Relaxed structures: Pb2SnTiO6

In Pb2SnTiO6, one Sn atom in 4 was replaced by Sc or Ta. All runs used one cell of 40 atoms, in which the atoms and the lattice relaxed.

Sc substituting for Sn in Pb2SnTiO6 (P4mm), 1 in 4, relaxed in PBEsol (Quantum ESPRESSO):
{"group": "I4mm", "cell": {"a": 11.182, "c": 8.46}, "sites": [["O", "2a", 0, 0, 0.4895], ["O", "2a", 0, 0, 0.9796], ["O", "4b", 0, 0.5, 0.4842], ["O", "8c", 0.1292, 0.1292, 0.758], ["O", "8c", 0.1296, 0.1296, 0.254], ["O", "8c", 0.2495, 0.2495, 0.501], ["O", "16e", 0.1283, 0.3717, 0.7551], ["Pb", "8d", 0, 0.243, 0.4333], ["Pb", "8d", 0, 0.251, 0.9388], ["Sc", "2a", 0, 0, 0.2122], ["Sn", "2a", 0, 0, 0.7277], ["Sn", "4b", 0, 0.5, 0.2229], ["Ti", "8c", 0.2496, 0.2496, 0.2086]]}

Ta substituting for Sn in Pb2SnTiO6 (P4mm), 1 in 4, relaxed in PBEsol (Quantum ESPRESSO):
{"group": "I4mm", "cell": {"a": 11.244, "c": 8.361}, "sites": [["O", "2a", 0, 0, 0.4772], ["O", "2a", 0, 0, 0.9951], ["O", "4b", 0, 0.5, 0.4807], ["O", "8c", 0.1252, 0.1252, 0.2448], ["O", "8c", 0.1278, 0.1278, 0.7587], ["O", "8c", 0.2464, 0.2464, 0.4983], ["O", "16e", 0.1282, 0.3693, 0.2555], ["Pb", "8d", 0, 0.2527, 0.9415], ["Pb", "8d", 0, 0.2529, 0.441], ["Sn", "2a", 0, 0, 0.72], ["Sn", "4b", 0, 0.5, 0.2222], ["Ta", "2a", 0, 0, 0.2221], ["Ti", "8c", 0.2493, 0.2493, 0.7095]]}
